Relaxed structures: Hf2Ge

In Hf2Ge, one Ge atom in 8 was replaced by Mg or Cr. All runs used one cell of 24 atoms, in which the atoms and the lattice relaxed.

Hf2Ge (I4/mcm), relaxed in MS1 (VASP):
{"group": "I4/mcm", "cell": {"a": 6.566, "c": 5.244}, "sites": [["Ge", "4a", 0, 0, 0.25], ["Hf", "8h", 0.1548, 0.3452, 0]]}

Mg substituting for Ge in Hf2Ge (I4/mcm), 1 in 8, relaxed in r2SCAN (VASP):
{"group": "I422", "cell": {"a": 9.383, "c": 10.574}, "sites": [["Ge", "2b", 0, 0, 0.5], ["Ge", "4c", 0, 0.5, 0], ["Ge", "4d", 0, 0.5, 0.25], ["Ge", "4e", 0, 0, 0.2467], ["Hf", "16k", 0.0938, 0.2496, 0.375], ["Hf", "16k", 0.0983, 0.2547, 0.8713], ["Mg", "2a", 0, 0, 0]]}

Mg substituting for Ge in Hf2Ge (I4/mcm), 1 in 8, relaxed in PBEsol (GPAW):
{"group": "I422", "cell": {"a": 9.337, "c": 10.544}, "sites": [["Ge", "2b", 0, 0, 0.5], ["Ge", "4c", 0, 0.5, 0], ["Ge", "4d", 0, 0.5, 0.25], ["Ge", "4e", 0, 0, 0.247], ["Hf", "16k", 0.0938, 0.2496, 0.3751], ["Hf", "16k", 0.098, 0.2546, 0.8713], ["Mg", "2a", 0, 0, 0]]}

Mg substituting for Ge in Hf2Ge (I4/mcm), 1 in 8, relaxed in MS1 (VASP):
{"group": "I422", "cell": {"a": 9.339, "c": 10.528}, "sites": [["Ge", "2b", 0, 0, 0.5], ["Ge", "4c", 0, 0.5, 0], ["Ge", "4d", 0, 0.5, 0.25], ["Ge", "4e", 0, 0, 0.2492], ["Hf", "16k", 0.0943, 0.2499, 0.375], ["Hf", "16k", 0.0985, 0.2547, 0.8707], ["Mg", "2a", 0, 0, 0]]}

Cr substituting for Ge in Hf2Ge (I4/mcm), 1 in 8, spin-polarized, relaxed in r2SCAN (VASP):
{"group": "I422", "cell": {"a": 9.334, "c": 10.592}, "sites": [["Cr", "2a", 0, 0, 0], ["Ge", "2b", 0, 0, 0.5], ["Ge", "4c", 0, 0.5, 0], ["Ge", "4d", 0, 0.5, 0.25], ["Ge", "4e", 0, 0, 0.2438], ["Hf", "16k", 0.093, 0.2487, 0.3759], ["Hf", "16k", 0.096, 0.2512, 0.8746]]}

Cr substituting for Ge in Hf2Ge (I4/mcm), 1 in 8, spin-polarized, relaxed in PBEsol (GPAW):
{"group": "I422", "cell": {"a": 9.22, "c": 10.634}, "sites": [["Cr", "2a", 0, 0, 0], ["Ge", "2b", 0, 0, 0.5], ["Ge", "4c", 0, 0.5, 0], ["Ge", "4d", 0, 0.5, 0.25], ["Ge", "4e", 0, 0, 0.2439], ["Hf", "16k", 0.0913, 0.2465, 0.8759], ["Hf", "16k", 0.0928, 0.2488, 0.3762]]}

Cr substituting for Ge in Hf2Ge (I4/mcm), 1 in 8, spin-polarized, relaxed in MS1 (VASP):
{"group": "I422", "cell": {"a": 9.277, "c": 10.558}, "sites": [["Cr", "2a", 0, 0, 0], ["Ge", "2b", 0, 0, 0.5], ["Ge", "4c", 0, 0.5, 0], ["Ge", "4d", 0, 0.5, 0.25], ["Ge", "4e", 0, 0, 0.2412], ["Hf", "16k", 0.0928, 0.2483, 0.3757], ["Hf", "16k", 0.096, 0.2509, 0.8752]]}
